Relaxed structures: Cs2KRbMg2Cd2Sb4

A uniaxial stress strained Cs2KRbMg2Cd2Sb4 along [100]. Positive strain is tensile. Indices refer to the conventional cell of the ordered crystal (Fmm2). On the tetragonal axes of the simpler crystal in which Cd and Mg, and K and Rb, aren't told apart, [100] is of the type <100>. The atoms and the rest of the lattice relaxed, so that the only stress is the imposed one.

Cs2KRbMg2Cd2Sb4 (Fmm2), relaxed in PBEsol:
{"group": "Fmm2", "cell": {"a": 9.641, "b": 9.65, "c": 17.553}, "sites": [["Cd", "8d", 0.2486, 0, 0.1778], ["Cs", "8b", 0.25, 0.25, 0.4988], ["K", "4a", 0, 0, 0.8366], ["Mg", "8c", 0, 0.2485, 0.1777], ["Rb", "4a", 0, 0, 0.3486], ["Sb", "4a", 0, 0, 0.0821], ["Sb", "4a", 0, 0, 0.5842], ["Sb", "8b", 0.25, 0.25, 0.2742]]}

Cs2KRbMg2Cd2Sb4 (Fmm2), -1.2% uniaxial strain along [100], relaxed in HSE06:
{"group": "Fmm2", "cell": {"a": 9.64, "b": 9.774, "c": 18.013}, "sites": [["Cd", "8d", 0.2486, 0, 0.1783], ["Cs", "8b", 0.25, 0.25, 0.4984], ["K", "4a", 0, 0, 0.8341], ["Mg", "8c", 0, 0.2486, 0.1781], ["Rb", "4a", 0, 0, 0.3473], ["Sb", "4a", 0, 0, 0.0851], ["Sb", "4a", 0, 0, 0.5869], ["Sb", "8b", 0.25, 0.25, 0.2728]]}

Cs2KRbMg2Cd2Sb4 (Fmm2), -1.2% uniaxial strain along [100], relaxed in PBEsol:
{"group": "Fmm2", "cell": {"a": 9.525, "b": 9.655, "c": 17.654}, "sites": [["Cd", "8d", 0.2486, 0, 0.1781], ["Cs", "8b", 0.25, 0.25, 0.4983], ["K", "4a", 0, 0, 0.8364], ["Mg", "8c", 0, 0.2485, 0.1777], ["Rb", "4a", 0, 0, 0.3487], ["Sb", "4a", 0, 0, 0.0823], ["Sb", "4a", 0, 0, 0.5842], ["Sb", "8b", 0.25, 0.25, 0.2745]]}

Cs2KRbMg2Cd2Sb4 (Fmm2), -1.2% uniaxial strain along [100], relaxed in r2SCAN:
{"group": "Fmm2", "cell": {"a": 9.646, "b": 9.78, "c": 17.941}, "sites": [["Cd", "8d", 0.2485, 0, 0.1784], ["Cs", "8b", 0.25, 0.25, 0.4973], ["K", "4a", 0, 0, 0.8346], ["Mg", "8c", 0, 0.2484, 0.1781], ["Rb", "4a", 0, 0, 0.3488], ["Sb", "4a", 0, 0, 0.0849], ["Sb", "4a", 0, 0, 0.5869], ["Sb", "8b", 0.25, 0.25, 0.273]]}

Cs2KRbMg2Cd2Sb4 (Fmm2), +1.2% uniaxial strain along [100], relaxed in HSE06:
{"group": "Fmm2", "cell": {"a": 9.762, "b": 9.874, "c": 17.81}, "sites": [["Cd", "8c", 0, 0.2486, 0.822], ["Cs", "8b", 0.25, 0.25, 0.0008], ["K", "4a", 0, 0, 0.1654], ["Mg", "8d", 0.2486, 0, 0.8221], ["Rb", "4a", 0, 0, 0.6527], ["Sb", "4a", 0, 0, 0.4132], ["Sb", "4a", 0, 0, 0.9151], ["Sb", "8b", 0.25, 0.25, 0.2276]]}

Cs2KRbMg2Cd2Sb4 (Fmm2), +1.2% uniaxial strain along [100], relaxed in PBEsol:
{"group": "Fmm2", "cell": {"a": 9.645, "b": 9.756, "c": 17.455}, "sites": [["Cd", "8c", 0, 0.2486, 0.8225], ["Cs", "8b", 0.25, 0.25, 0.0007], ["K", "4a", 0, 0, 0.1632], ["Mg", "8d", 0.2485, 0, 0.8223], ["Rb", "4a", 0, 0, 0.6514], ["Sb", "4a", 0, 0, 0.4158], ["Sb", "4a", 0, 0, 0.918], ["Sb", "8b", 0.25, 0.25, 0.226]]}

Cs2KRbMg2Cd2Sb4 (Fmm2), +1.2% uniaxial strain along [100], relaxed in r2SCAN:
{"group": "Fmm2", "cell": {"a": 9.77, "b": 9.88, "c": 17.737}, "sites": [["Cd", "8c", 0, 0.2485, 0.8221], ["Cs", "8b", 0.25, 0.25, 0.0017], ["K", "4a", 0, 0, 0.165], ["Mg", "8d", 0.2484, 0, 0.822], ["Rb", "4a", 0, 0, 0.6513], ["Sb", "4a", 0, 0, 0.4132], ["Sb", "4a", 0, 0, 0.9153], ["Sb", "8b", 0.25, 0.25, 0.2274]]}

Cs2KRbMg2Cd2Sb4 (Fmm2), +2.4% uniaxial strain along [100], relaxed in HSE06:
{"group": "Fmm2", "cell": {"a": 9.756, "b": 9.992, "c": 17.711}, "sites": [["Cd", "8c", 0, 0.2485, 0.8221], ["Cs", "8b", 0.25, 0.25, 0.0005], ["K", "4a", 0, 0, 0.1651], ["Mg", "8d", 0.2486, 0, 0.8222], ["Rb", "4a", 0, 0, 0.6527], ["Sb", "4a", 0, 0, 0.4132], ["Sb", "4a", 0, 0, 0.9152], ["Sb", "8b", 0.25, 0.25, 0.2278]]}

Cs2KRbMg2Cd2Sb4 (Fmm2), +2.4% uniaxial strain along [100], relaxed in PBEsol:
{"group": "Fmm2", "cell": {"a": 9.641, "b": 9.872, "c": 17.358}, "sites": [["Cd", "8c", 0, 0.2486, 0.8226], ["Cs", "8b", 0.25, 0.25, 0.0002], ["K", "4a", 0, 0, 0.1629], ["Mg", "8d", 0.2485, 0, 0.8224], ["Rb", "4a", 0, 0, 0.6515], ["Sb", "4a", 0, 0, 0.4159], ["Sb", "4a", 0, 0, 0.9181], ["Sb", "8b", 0.25, 0.25, 0.2263]]}

Cs2KRbMg2Cd2Sb4 (Fmm2), +2.4% uniaxial strain along [100], relaxed in r2SCAN:
{"group": "Fmm2", "cell": {"a": 9.765, "b": 9.997, "c": 17.64}, "sites": [["Cd", "8c", 0, 0.2485, 0.8222], ["Cs", "8b", 0.25, 0.25, 0.0012], ["K", "4a", 0, 0, 0.1648], ["Mg", "8d", 0.2484, 0, 0.8222], ["Rb", "4a", 0, 0, 0.6514], ["Sb", "4a", 0, 0, 0.4132], ["Sb", "4a", 0, 0, 0.9154], ["Sb", "8b", 0.25, 0.25, 0.2277]]}

Cs2KRbMg2Cd2Sb4 (Fmm2), +2.4% uniaxial strain along [100], other dimensions held, relaxed in HSE06:
{"group": "Fmm2", "cell": {"a": 9.768, "b": 9.992, "c": 17.916}, "sites": [["Cd", "8c", 0, 0.2485, 0.8219], ["Cs", "8b", 0.25, 0.25, 0.4998], ["K", "4a", 0, 0, 0.1672], ["Mg", "8d", 0.2485, 0, 0.8221], ["Rb", "4a", 0, 0, 0.6542], ["Sb", "4a", 0, 0, 0.4121], ["Sb", "4a", 0, 0, 0.9139], ["Sb", "8b", 0.25, 0.25, 0.2282]]}

Cs2KRbMg2Cd2Sb4 (Fmm2), +2.4% uniaxial strain along [100], other dimensions held, relaxed in PBEsol:
{"group": "Fmm2", "cell": {"a": 9.65, "b": 9.872, "c": 17.555}, "sites": [["Cd", "8c", 0, 0.2486, 0.8224], ["Cs", "8b", 0.25, 0.25, 0.4996], ["K", "4a", 0, 0, 0.1649], ["Mg", "8d", 0.2484, 0, 0.8222], ["Rb", "4a", 0, 0, 0.6528], ["Sb", "4a", 0, 0, 0.4148], ["Sb", "4a", 0, 0, 0.9169], ["Sb", "8b", 0.25, 0.25, 0.2267]]}

Cs2KRbMg2Cd2Sb4 (Fmm2), +2.4% uniaxial strain along [100], other dimensions held, relaxed in r2SCAN:
{"group": "Fmm2", "cell": {"a": 9.774, "b": 9.997, "c": 17.842}, "sites": [["Cd", "8c", 0, 0.2484, 0.8219], ["Cs", "8b", 0.25, 0.25, 0.0006], ["K", "4a", 0, 0, 0.1668], ["Mg", "8d", 0.2484, 0, 0.822], ["Rb", "4a", 0, 0, 0.6528], ["Sb", "4a", 0, 0, 0.4121], ["Sb", "4a", 0, 0, 0.9142], ["Sb", "8b", 0.25, 0.25, 0.2281]]}
